Relaxed structures: AgCuAl2S4

In AgCuAl2S4, one Al atom in 8 was replaced by Ga or Pb. All runs used one cell of 32 atoms, in which the atoms and the lattice relaxed.

AgCuAl2S4 (I-42m), relaxed in N12 (VASP):
{"group": "I-42m", "cell": {"a": 5.25, "c": 11.119}, "sites": [["Ag", "2a", 0, 0, 0], ["Al", "4d", 0, 0.5, 0.25], ["Cu", "2b", 0, 0, 0.5], ["S", "8i", 0.2337, 0.2337, 0.3642]]}

AgCuAl2S4 (I-42m), relaxed in PBE0-1/3 (our DFT code):
{"group": "I-42m", "cell": {"a": 5.285, "c": 11.382}, "sites": [["Ag", "2a", 0, 0, 0], ["Al", "4d", 0, 0.5, 0.25], ["Cu", "2b", 0, 0, 0.5], ["S", "8i", 0.2348, 0.2348, 0.363]]}

Ga substituting for Al in AgCuAl2S4 (I-42m), 1 in 8, relaxed in r2SCAN (our DFT code):
{"group": "I-4", "cell": {"a": 7.508, "c": 22.403}, "sites": [["Ag", "8g", 0.2479, 0.7504, 0.8747], ["Al", "2a", 0, 0, 0], ["Al", "2c", 0, 0.5, 0.25], ["Al", "2d", 0, 0.5, 0.75], ["Al", "4e", 0, 0, 0.2503], ["Al", "4f", 0, 0.5, 0.0002], ["Cu", "8g", 0.2492, 0.7496, 0.1251], ["Ga", "2b", 0, 0, 0.5], ["S", "8g", 0.0162, 0.252, 0.4413], ["S", "8g", 0.0172, 0.7504, 0.1927], ["S", "8g", 0.0172, 0.7497, 0.6924], ["S", "8g", 0.0177, 0.2502, 0.9426]]}

Ga substituting for Al in AgCuAl2S4 (I-42m), 1 in 8, relaxed in PBEsol (our DFT code):
{"group": "I-4", "cell": {"a": 7.501, "c": 21.982}, "sites": [["Ag", "8g", 0.2479, 0.7508, 0.8747], ["Al", "2a", 0, 0, 0], ["Al", "2c", 0, 0.5, 0.25], ["Al", "2d", 0, 0.5, 0.75], ["Al", "4e", 0, 0, 0.2504], ["Al", "4f", 0, 0.5, 0.0002], ["Cu", "8g", 0.2494, 0.7496, 0.1251], ["Ga", "2b", 0, 0, 0.5], ["S", "8g", 0.0156, 0.2517, 0.44], ["S", "8g", 0.0167, 0.7496, 0.6909], ["S", "8g", 0.017, 0.7504, 0.1914], ["S", "8g", 0.0173, 0.2502, 0.9412]]}

Ga substituting for Al in AgCuAl2S4 (I-42m), 1 in 8, relaxed in N12 (VASP):
{"group": "I-4", "cell": {"a": 7.43, "c": 22.267}, "sites": [["Ag", "8g", 0.2465, 0.7512, 0.8745], ["Al", "2a", 0, 0, 0], ["Al", "2c", 0, 0.5, 0.25], ["Al", "2d", 0, 0.5, 0.75], ["Al", "4e", 0, 0, 0.2505], ["Al", "4f", 0, 0.5, 0.0005], ["Cu", "8g", 0.2494, 0.7499, 0.1251], ["Ga", "2b", 0, 0, 0.5], ["S", "8g", 0.0148, 0.2524, 0.4415], ["S", "8g", 0.0162, 0.7495, 0.6927], ["S", "8g", 0.0168, 0.7506, 0.1933], ["S", "8g", 0.0172, 0.2505, 0.9432]]}

Ga substituting for Al in AgCuAl2S4 (I-42m), 1 in 8, relaxed in r2SCAN+rVV10 (our DFT code):
{"group": "I-4", "cell": {"a": 7.485, "c": 22.294}, "sites": [["Ag", "8g", 0.2478, 0.7504, 0.8748], ["Al", "2a", 0, 0, 0], ["Al", "2c", 0, 0.5, 0.25], ["Al", "2d", 0, 0.5, 0.75], ["Al", "4e", 0, 0, 0.2503], ["Al", "4f", 0, 0.5, 0.0002], ["Cu", "8g", 0.2493, 0.7496, 0.1251], ["Ga", "2b", 0, 0, 0.5], ["S", "8g", 0.0162, 0.2519, 0.4412], ["S", "8g", 0.0172, 0.7504, 0.1925], ["S", "8g", 0.0172, 0.7497, 0.6921], ["S", "8g", 0.0178, 0.2502, 0.9424]]}

Ga substituting for Al in AgCuAl2S4 (I-42m), 1 in 8, relaxed in PBE0-1/3 (our DFT code):
{"group": "I-4", "cell": {"a": 7.475, "c": 22.793}, "sites": [["Ag", "8g", 0.248, 0.7507, 0.8747], ["Al", "2a", 0, 0, 0], ["Al", "2c", 0, 0.5, 0.25], ["Al", "2d", 0, 0.5, 0.75], ["Al", "4e", 0, 0, 0.2503], ["Al", "4f", 0, 0.5, 0.0002], ["Cu", "8g", 0.2497, 0.7501, 0.1251], ["Ga", "2b", 0, 0, 0.5], ["S", "8g", 0.0144, 0.2519, 0.4425], ["S", "8g", 0.0151, 0.7497, 0.6934], ["S", "8g", 0.0154, 0.7503, 0.1937], ["S", "8g", 0.0157, 0.2502, 0.9436]]}

Ga substituting for Al in AgCuAl2S4 (I-42m), 1 in 8, relaxed in HSE06 (our DFT code):
{"group": "I-4", "cell": {"a": 7.5, "c": 22.733}, "sites": [["Ag", "8g", 0.2479, 0.7507, 0.8747], ["Al", "2a", 0, 0, 0], ["Al", "2c", 0, 0.5, 0.25], ["Al", "2d", 0, 0.5, 0.75], ["Al", "4e", 0, 0, 0.2503], ["Al", "4f", 0, 0.5, 0.0002], ["Cu", "8g", 0.2496, 0.7501, 0.1251], ["Ga", "2b", 0, 0, 0.5], ["S", "8g", 0.0148, 0.2521, 0.4421], ["S", "8g", 0.0155, 0.7497, 0.6931], ["S", "8g", 0.0158, 0.7504, 0.1935], ["S", "8g", 0.016, 0.2503, 0.9434]]}

Pb substituting for Al in AgCuAl2S4 (I-42m), 1 in 8, relaxed in r2SCAN (our DFT code):
{"group": "I-4", "cell": {"a": 7.627, "c": 22.394}, "sites": [["Ag", "8g", 0.231, 0.7532, 0.874], ["Al", "2a", 0, 0, 0], ["Al", "2c", 0, 0.5, 0.25], ["Al", "2d", 0, 0.5, 0.75], ["Al", "4e", 0, 0, 0.2544], ["Al", "4f", 0, 0.5, 0.0049], ["Cu", "8g", 0.2407, 0.2421, 0.8716], ["Pb", "2b", 0, 0, 0.5], ["S", "8g", 0.0144, 0.7558, 0.1961], ["S", "8g", 0.0164, 0.2809, 0.4294], ["S", "8g", 0.0168, 0.7455, 0.6912], ["S", "8g", 0.022, 0.2538, 0.9453]]}

Pb substituting for Al in AgCuAl2S4 (I-42m), 1 in 8, relaxed in PBEsol (our DFT code):
{"group": "I-4", "cell": {"a": 7.613, "c": 21.977}, "sites": [["Ag", "8g", 0.2341, 0.7527, 0.8739], ["Al", "2a", 0, 0, 0], ["Al", "2c", 0, 0.5, 0.25], ["Al", "2d", 0, 0.5, 0.75], ["Al", "4e", 0, 0, 0.2545], ["Al", "4f", 0, 0.5, 0.0037], ["Cu", "8g", 0.2408, 0.2425, 0.8716], ["Pb", "2b", 0, 0, 0.5], ["S", "8g", 0.0137, 0.756, 0.1948], ["S", "8g", 0.0159, 0.2811, 0.4287], ["S", "8g", 0.0166, 0.7454, 0.6898], ["S", "8g", 0.0211, 0.2527, 0.9432]]}

Pb substituting for Al in AgCuAl2S4 (I-42m), 1 in 8, relaxed in N12 (VASP):
{"group": "I-4", "cell": {"a": 7.547, "c": 22.264}, "sites": [["Ag", "8g", 0.231, 0.7521, 0.8736], ["Al", "2a", 0, 0, 0], ["Al", "2c", 0, 0.5, 0.25], ["Al", "2d", 0, 0.5, 0.75], ["Al", "4e", 0, 0, 0.2538], ["Al", "4f", 0, 0.5, 0.0041], ["Cu", "8g", 0.2422, 0.2424, 0.8718], ["Pb", "2b", 0, 0, 0.5], ["S", "8g", 0.0136, 0.7552, 0.1963], ["S", "8g", 0.0144, 0.2818, 0.4302], ["S", "8g", 0.0165, 0.746, 0.6919], ["S", "8g", 0.021, 0.2532, 0.9454]]}

Pb substituting for Al in AgCuAl2S4 (I-42m), 1 in 8, relaxed in r2SCAN+rVV10 (our DFT code):
{"group": "I-4", "cell": {"a": 7.601, "c": 22.28}, "sites": [["Ag", "8g", 0.2296, 0.7533, 0.874], ["Al", "2a", 0, 0, 0], ["Al", "2c", 0, 0.5, 0.25], ["Al", "2d", 0, 0.5, 0.75], ["Al", "4e", 0, 0, 0.2545], ["Al", "4f", 0, 0.5, 0.005], ["Cu", "8g", 0.2401, 0.2422, 0.8716], ["Pb", "2b", 0, 0, 0.5], ["S", "8g", 0.0143, 0.756, 0.1959], ["S", "8g", 0.0158, 0.2806, 0.429], ["S", "8g", 0.0167, 0.7453, 0.6909], ["S", "8g", 0.0228, 0.2539, 0.9452]]}
